Relaxed structures: CrNbCN

In CrNbCN, every Cr atom was replaced by Ti, Mo or W. Each began in the structure of CrNbCN, and the atoms and the lattice relaxed within its symmetry.

MoNbCN (R3m), relaxed in PBE (VASP):
{"group": "R3m", "cell": {"a": 3.134, "c": 15.367}, "sites": [["C", "3a", 0, 0, 0.4973], ["Mo", "3a", 0, 0, 0.7632], ["N", "3a", 0, 0, 0.9945], ["Nb", "3a", 0, 0, 0.2451]]}

TiNbCN (R3m), held on the lattice of CrNbCN, relaxed in PBE (VASP):
{"group": "R3m", "cell": {"a": 3.089, "c": 14.597}, "sites": [["C", "3a", 0, 0, 0.503], ["N", "3a", 0, 0, 0.9973], ["Nb", "3a", 0, 0, 0.7518], ["Ti", "3a", 0, 0, 0.2479]]}
